Relaxed structures: DyAgCu4

In DyAgCu4, one Cu atom in 16 was replaced by Fe, Ni or Zn. All runs used one cell of 24 atoms, in which the atoms and the lattice relaxed.

DyAgCu4 (F-43m), spin-polarized, relaxed in r2SCAN:
{"group": "F-43m", "cell": {"a": 7.094}, "sites": [["Ag", "4d", 0.25, 0.25, 0.75], ["Cu", "16e", 0.124, 0.124, 0.376], ["Dy", "4a", 0, 0, 0]]}

Fe substituting for Cu in DyAgCu4 (F-43m), 1 in 16, spin-polarized, relaxed in PBEsol:
{"group": "R3m", "cell": {"a": 9.938, "c": 12.18}, "sites": [["Ag", "3a", 0, 0, 0.7501], ["Ag", "9b", 0.1675, 0.335, 0.0839], ["Cu", "9b", 0.083, 0.166, 0.5401], ["Cu", "9b", 0.1667, 0.3334, 0.7092], ["Cu", "9b", 0.1685, 0.0842, 0.2089], ["Cu", "18c", 0.001, 0.2499, 0.8746], ["Dy", "3a", 0, 0, 0.0014], ["Dy", "9b", 0.0003, 0.5001, 0], ["Fe", "3a", 0, 0, 0.3744]]}
